Relaxed structures: Ba2BiTaO6

In Ba2BiTaO6, one O atom in 18 was replaced by C or Ge. All runs used one cell of 30 atoms, in which the atoms and the lattice relaxed.

C substituting for O in Ba2BiTaO6 (R-3), 1 in 18, spin-polarized, relaxed in HSE06:
30
Lattice="-6.0437 -0.0261 0.0697 3.044 5.3073 -0.0976 0.165 0.1726 -15.0343" pbc="T T T"
Ba -2.883 1.918 -13.779
O 0.35 2.132 -13.811
O 1.35 4.79 -13.694
O -1.431 4.293 -13.561
Ta 0.171 3.692 -12.607
O -4.268 2.964 -11.497
O -1.045 2.577 -11.364
Ba -5.855 0.137 -11.337
O -0.029 5.2 -11.303
Bi -2.819 1.994 -10.08
Ba 0.212 3.798 -8.981
O -2.741 4.033 -9.028
O -4.729 1.369 -8.657
O -1.475 0.829 -8.364
Ta -5.785 0.179 -7.58
O -1.159 4.668 -6.833
C 1.917 4.215 -6.342
Ba -2.815 1.669 -6.235
O 0.079 1.456 -6.12
Bi 0.097 3.545 -5.088
O -2.835 0.338 -3.841
Ba 0.029 0.084 -3.69
O 1.353 2.501 -3.465
O -1.917 2.956 -3.351
Ta -3.072 1.758 -2.463
O -4.389 0.518 -1.389
O -1.563 0.966 -1.41
Ba -0.037 3.455 -1.292
O -3.364 3.131 -1.008
Bi 3.008 5.247 -0.149

C substituting for O in Ba2BiTaO6 (R-3), 1 in 18, spin-polarized, relaxed in PBEsol:
30
Lattice="-6.0087 -0.0126 0.0549 3.0146 5.2921 -0.0896 0.1281 0.1715 -14.923" pbc="T T T"
O 0.329 2.152 -13.759
Ba -2.908 1.921 -13.673
O 1.287 4.826 -13.597
O -1.495 4.28 -13.447
Ta 0.131 3.672 -12.505
O -4.258 3 -11.451
O -1.031 2.534 -11.289
Ba -5.865 0.117 -11.249
O -0.093 5.182 -11.191
Bi -2.843 1.953 -9.983
O -2.72 4.038 -8.976
Ba 0.163 3.771 -8.899
O -4.718 1.411 -8.587
O -1.511 0.822 -8.341
Ta -5.785 0.175 -7.522
O -1.174 4.69 -6.766
C 1.9 4.204 -6.327
Ba -2.816 1.693 -6.178
O -0.024 1.431 -6.052
Bi 0.069 3.559 -5.036
O -2.804 0.344 -3.843
Ba 0.007 0.088 -3.658
O 1.319 2.472 -3.43
O -1.923 2.988 -3.377
Ta -3.057 1.762 -2.45
O -4.313 0.501 -1.392
O -1.505 1.011 -1.44
Ba -0.052 3.438 -1.275
O -3.357 3.119 -0.998
Bi 2.98 5.233 -0.121

C substituting for O in Ba2BiTaO6 (R-3), 1 in 18, spin-polarized, relaxed in r2SCAN:
30
Lattice="-6.0454 -0.0045 0.0807 3.0263 5.2898 -0.0899 0.1914 0.1339 -15.0829" pbc="T T T"
O 0.303 2.127 -13.898
Ba -2.854 1.872 -13.789
O 1.401 4.743 -13.714
O -1.393 4.345 -13.564
Ta 0.191 3.637 -12.632
O -4.258 2.867 -11.563
O -1.026 2.56 -11.41
Ba -5.843 0.105 -11.336
O 0.064 5.143 -11.291
Bi -2.821 1.915 -10.083
Ba 0.224 3.714 -8.984
O -2.915 3.972 -8.992
O -4.736 1.256 -8.81
O -1.481 0.876 -8.332
Ta -5.79 0.161 -7.592
O -1.182 4.59 -6.886
C 1.905 4.282 -6.313
O 0.276 1.493 -6.202
Ba -2.868 1.712 -6.232
Bi 0.078 3.549 -5.09
O -2.907 0.362 -3.874
Ba 0.037 0.09 -3.686
O 1.362 2.553 -3.453
O -1.896 2.962 -3.344
Ta -3.075 1.768 -2.453
O -1.572 0.907 -1.456
O -4.392 0.551 -1.394
Ba -0.043 3.469 -1.28
O -3.317 3.119 -0.975
Bi 2.992 5.228 -0.123

C substituting for O in Ba2BiTaO6 (R-3), 1 in 18, spin-polarized, relaxed in r2SCAN+rVV10:
30
Lattice="-6.0205 0.0047 0.0826 3.0059 5.2586 -0.0869 0.1958 0.1218 -15.0368" pbc="T T T"
O 0.289 2.111 -13.871
Ba -2.835 1.848 -13.735
O 1.409 4.71 -13.672
O -1.383 4.337 -13.512
Ta 0.196 3.603 -12.588
O -4.234 2.83 -11.538
O -1.017 2.537 -11.377
Ba -2.809 5.354 -11.38
O 0.086 5.104 -11.244
Bi -2.808 1.887 -10.038
O -2.954 3.941 -8.953
Ba 0.219 3.671 -8.946
O -4.719 1.227 -8.815
O -1.482 0.891 -8.288
Ta -5.77 0.159 -7.562
O -1.19 4.54 -6.871
C 1.882 4.277 -6.28
O 0.324 1.492 -6.194
Ba -2.868 1.727 -6.204
Bi 0.058 3.535 -5.066
O -2.908 0.368 -3.876
Ba 0.028 0.091 -3.673
O 1.358 2.563 -3.44
O -1.878 2.96 -3.328
Ta -3.066 1.765 -2.441
O -1.564 0.888 -1.465
O -4.373 0.552 -1.4
Ba -0.047 3.456 -1.268
O -3.297 3.098 -0.957
Bi -3.048 5.2 -0.032
